Relaxed structures: Be2Ge2P3As

In Be2Ge2P3As, every As atom was replaced by Sb or Bi. Each began in the structure of Be2Ge2P3As, and the atoms and the lattice relaxed within its symmetry.

Be2Ge2P3As (C2), relaxed in optB86b-vdW (VASP):
{"group": "C2", "cell": {"a": 11.775, "b": 5.246, "c": 5.254, "beta": 116.46}, "sites": [["As", "2a", 0, 0.2231, 0], ["Be", "4c", 0.1288, 0.9999, 0.8693], ["Ge", "4c", 0.1264, 0.5141, 0.3816], ["P", "2b", 0, 0.7875, 0.5], ["P", "4c", 0.2499, 0.2579, 0.7765]]}

Be2Ge2P3As (C2), relaxed in r2SCAN+rVV10+SOC (our DFT code):
{"group": "C2", "cell": {"a": 11.708, "b": 5.222, "c": 5.228, "beta": 116.48}, "sites": [["As", "2a", 0, 0.2266, 0], ["Be", "4c", 0.1283, 0.0005, 0.87], ["Ge", "4c", 0.1264, 0.5135, 0.3815], ["P", "2b", 0, 0.7847, 0.5], ["P", "4c", 0.25, 0.2576, 0.7743]]}

Be2Ge2P3As (C2), relaxed in mBEEF (VASP):
{"group": "C2", "cell": {"a": 11.703, "b": 5.199, "c": 5.247, "beta": 116.47}, "sites": [["As", "2a", 0, 0.2272, 0], ["Be", "4c", 0.1286, 0.002, 0.8706], ["Ge", "4c", 0.1257, 0.5117, 0.3833], ["P", "2b", 0, 0.7847, 0.5], ["P", "4c", 0.2492, 0.7575, 0.2275]]}

Be2Ge2P3Sb (C2), relaxed in optB86b-vdW (VASP):
{"group": "C2", "cell": {"a": 12.002, "b": 5.365, "c": 5.369, "beta": 116.49}, "sites": [["Be", "4c", 0.1347, 0.9868, 0.8606], ["Ge", "4c", 0.1295, 0.5273, 0.3954], ["P", "2b", 0, 0.791, 0.5], ["P", "4c", 0.2495, 0.258, 0.774], ["Sb", "2a", 0, 0.2191, 0]]}

Be2Ge2P3Sb (C2), relaxed in r2SCAN+rVV10+SOC (our DFT code):
{"group": "C2", "cell": {"a": 11.935, "b": 5.341, "c": 5.345, "beta": 116.46}, "sites": [["Be", "4c", 0.1341, 0.9874, 0.8611], ["Ge", "4c", 0.1297, 0.5267, 0.3956], ["P", "2b", 0, 0.788, 0.5], ["P", "4c", 0.2495, 0.2579, 0.7716], ["Sb", "2a", 0, 0.2223, 0]]}

Be2Ge2P3Sb (C2), relaxed in mBEEF (VASP):
{"group": "C2", "cell": {"a": 11.916, "b": 5.316, "c": 5.345, "beta": 116.52}, "sites": [["Be", "4c", 0.1332, 0.9872, 0.8613], ["Ge", "4c", 0.1312, 0.5277, 0.3986], ["P", "2b", 0, 0.7863, 0.5], ["P", "4c", 0.2496, 0.2571, 0.7713], ["Sb", "2a", 0, 0.2241, 0]]}

Be2Ge2P3Bi (C2), relaxed in optB86b-vdW (VASP):
{"group": "C2", "cell": {"a": 12.108, "b": 5.396, "c": 5.417, "beta": 116.57}, "sites": [["Be", "4c", 0.1386, 0.9828, 0.855], ["Bi", "2a", 0, 0.21, 0], ["Ge", "4c", 0.1295, 0.5317, 0.3965], ["P", "2b", 0, 0.7933, 0.5], ["P", "4c", 0.2497, 0.261, 0.7726]]}

Be2Ge2P3Bi (C2), relaxed in r2SCAN+rVV10+SOC (our DFT code):
{"group": "C2", "cell": {"a": 12.034, "b": 5.376, "c": 5.391, "beta": 116.46}, "sites": [["Be", "4c", 0.1379, 0.9831, 0.8556], ["Bi", "2a", 0, 0.2127, 0], ["Ge", "4c", 0.1299, 0.5315, 0.3974], ["P", "2b", 0, 0.7906, 0.5], ["P", "4c", 0.2497, 0.2609, 0.7705]]}

Be2Ge2P3Bi (C2), relaxed in mBEEF (VASP):
{"group": "C2", "cell": {"a": 12.003, "b": 5.386, "c": 5.376, "beta": 116.52}, "sites": [["Be", "4c", 0.1373, 0.9827, 0.8563], ["Bi", "2a", 0, 0.2159, 0], ["Ge", "4c", 0.1307, 0.5326, 0.3989], ["P", "2b", 0, 0.7883, 0.5], ["P", "4c", 0.2495, 0.2599, 0.7698]]}

Be2Ge2P3Sb (C2), held on the lattice of Be2Ge2P3As, relaxed in HSE06 (our DFT code):
{"group": "C2", "cell": {"a": 11.719, "b": 5.227, "c": 5.233, "beta": 116.48}, "sites": [["Be", "4c", 0.1344, 0.9873, 0.8613], ["Ge", "4c", 0.1299, 0.5272, 0.3962], ["P", "2b", 0, 0.7912, 0.5], ["P", "4c", 0.2495, 0.2578, 0.7748], ["Sb", "2a", 0, 0.2186, 0]]}

Be2Ge2P3Sb (C2), held on the lattice of Be2Ge2P3As, relaxed in optB86b-vdW (VASP):
{"group": "C2", "cell": {"a": 11.776, "b": 5.247, "c": 5.254, "beta": 116.46}, "sites": [["Be", "4c", 0.1352, 0.9863, 0.8606], ["Ge", "4c", 0.1297, 0.528, 0.396], ["P", "2b", 0, 0.7939, 0.5], ["P", "4c", 0.2494, 0.2579, 0.7763], ["Sb", "2a", 0, 0.216, 0]]}

Be2Ge2P3Sb (C2), held on the lattice of Be2Ge2P3As, relaxed in r2SCAN+rVV10+SOC (our DFT code):
{"group": "C2", "cell": {"a": 11.708, "b": 5.222, "c": 5.228, "beta": 116.48}, "sites": [["Be", "4c", 0.1346, 0.987, 0.8612], ["Ge", "4c", 0.1298, 0.5275, 0.3963], ["P", "2b", 0, 0.7913, 0.5], ["P", "4c", 0.2495, 0.2576, 0.7744], ["Sb", "2a", 0, 0.2189, 0]]}

Be2Ge2P3Sb (C2), held on the lattice of Be2Ge2P3As, relaxed in mBEEF (VASP):
{"group": "C2", "cell": {"a": 11.707, "b": 5.196, "c": 5.246, "beta": 116.49}, "sites": [["Be", "4c", 0.1338, 0.9872, 0.8609], ["Ge", "4c", 0.1313, 0.5275, 0.3989], ["P", "2b", 0, 0.7888, 0.5], ["P", "4c", 0.2497, 0.2574, 0.7735], ["Sb", "2a", 0, 0.2213, 0]]}
